Relaxed structures: LuMn2Sn2

In LuMn2Sn2, every Lu atom was replaced by Sc, Y or La. Each began in the structure of LuMn2Sn2, and the atoms and the lattice relaxed within its symmetry.

LuMn2Sn2 (I4/mmm), spin-polarized, not the ground state, relaxed in PBEsol (VASP):
{"group": "I4/mmm", "cell": {"a": 4.013, "c": 11.988}, "sites": [["Lu", "2a", 0, 0, 0], ["Mn", "4d", 0, 0.5, 0.25], ["Sn", "4e", 0, 0, 0.3833]]}

ScMn2Sn2 (I4/mmm), spin-polarized, not the ground state, relaxed in r2SCAN (VASP) (doubtful):
{"group": "I4/mmm", "cell": {"a": 4.163, "c": 12.325}, "sites": [["Mn", "4d", 0, 0.5, 0.25], ["Sc", "2a", 0, 0, 0], ["Sn", "4e", 0, 0, 0.3896]]}

YMn2Sn2 (I4/mmm), spin-polarized, not the ground state, relaxed in PBEsol (VASP):
{"group": "I4/mmm", "cell": {"a": 4.068, "c": 11.948}, "sites": [["Mn", "4d", 0, 0.5, 0.25], ["Sn", "4e", 0, 0, 0.3816], ["Y", "2a", 0, 0, 0]]}

LaMn2Sn2 (I4/mmm), spin-polarized, not the ground state, relaxed in r2SCAN (VASP):
{"group": "I4/mmm", "cell": {"a": 4.48, "c": 12.044}, "sites": [["La", "2a", 0, 0, 0], ["Mn", "4d", 0, 0.5, 0.25], ["Sn", "4e", 0, 0, 0.3809]]}
